Relaxed structures: MgZnO2

In MgZnO2, one Zn atom in 6 (site 3 of 3) was replaced by B, Al or Ga. All runs used one cell of 24 atoms, in which the atoms and the lattice relaxed.

MgZnO2 (Amm2), relaxed in PBEsol (VASP):
{"group": "Amm2", "cell": {"a": 4.245, "b": 4.246, "c": 12.721}, "sites": [["Mg", "2a", 0, 0, 0.6682], ["Mg", "2a", 0, 0, 0.999], ["Mg", "2b", 0.5, 0, 0.4998], ["O", "2a", 0, 0, 0.1654], ["O", "2a", 0, 0, 0.5024], ["O", "2a", 0, 0, 0.833], ["O", "2b", 0.5, 0, 0.3349], ["O", "2b", 0.5, 0, 0.6653], ["O", "2b", 0.5, 0, 0.9991], ["Zn", "2a", 0, 0, 0.3337], ["Zn", "2b", 0.5, 0, 0.1669], ["Zn", "2b", 0.5, 0, 0.8323]]}

B substituting for Zn (site 3 of 3) in MgZnO2 (Amm2), 1 in 6, relaxed in PBEsol (VASP):
24
Lattice="-4.1217 4.3331 0.0089 4.1217 4.3331 0.0089 0 -2.1801 -6.5495" pbc="T T T"
O 0 0.025 -6.485
O -2.069 2.152 -6.455
O 2.069 2.152 -6.455
Mg 0 6.458 -6.469
O -1.32 4.364 -4.454
O 1.32 4.364 -4.454
O 0 2.428 -4.366
B 0 3.868 -4.404
Zn 0 0.041 -4.325
Zn -2.154 2.012 -4.331
Zn 2.154 2.012 -4.331
O 0 6.787 -4.314
O 0 0.097 -2.176
O -2.045 2.171 -2.21
O 2.045 2.171 -2.21
Mg 0 6.461 -2.236
Mg 0 2.194 -2.139
Zn -2.033 4.315 -2.143
Zn 2.033 4.315 -2.143
O 0 4.283 -2.037
O 0 6.503 -0.236
Mg 0 4.35 -0.009
Mg -1.992 6.489 0.01
Mg 1.992 6.489 0.01

Al substituting for Zn (site 3 of 3) in MgZnO2 (Amm2), 1 in 6, relaxed in PBEsol (VASP):
24
Lattice="-4.2776 4.2697 -0.0002 4.2776 4.2697 -0.0002 0 -2.1345 -6.3457" pbc="T T T"
Mg -2.137 0.001 -6.343
Mg 2.137 0.001 -6.343
O -2.129 2.135 -6.342
Mg 0 2.135 -6.339
O 2.129 2.135 -6.342
O 0 4.263 -6.283
Mg 0 6.406 -6.327
O -1.927 4.27 -4.27
O 1.927 4.27 -4.27
Zn 0 0.002 -4.224
Zn -2.139 2.135 -4.212
Zn 2.139 2.135 -4.212
O 0 2.328 -4.223
Al 0 4.269 -4.232
O 0 6.211 -4.231
O 0 4.275 -2.215
O 0 -0.005 -2.11
O -2.146 2.135 -2.078
Mg 0 2.134 -2.139
O 2.146 2.135 -2.078
Zn -2.149 4.27 -2.121
Zn 2.149 4.27 -2.121
Mg 0 6.406 -2.131
O 0 2.142 -0.007

Ga substituting for Zn (site 3 of 3) in MgZnO2 (Amm2), 1 in 6, relaxed in PBEsol (VASP):
24
Lattice="-4.276 4.2706 -0.0001 4.276 4.2706 -0.0001 0 -2.1352 -6.4078" pbc="T T T"
Mg 0 -2.126 -6.397
O -2.134 2.136 -6.396
Mg 0 2.127 -6.403
O 2.134 2.136 -6.396
Zn 0 0.001 -4.272
Zn -2.138 2.135 -4.254
Zn 2.138 2.135 -4.254
O 0 2.217 -4.265
O -2.04 4.271 -4.306
Ga 0 4.27 -4.269
O 2.04 4.271 -4.306
O 0 6.325 -4.269
Mg 0 2.125 -2.152
O 0 4.273 -2.164
O 0 -0.003 -2.115
O -2.141 2.135 -2.11
O 2.141 2.135 -2.11
Zn -2.154 4.27 -2.123
Zn 2.154 4.27 -2.123
Mg 0 6.416 -2.15
Mg -2.13 2.135 -0.009
O 0 2.14 -0.035
Mg 2.13 2.135 -0.009
O 0 6.402 -0.007
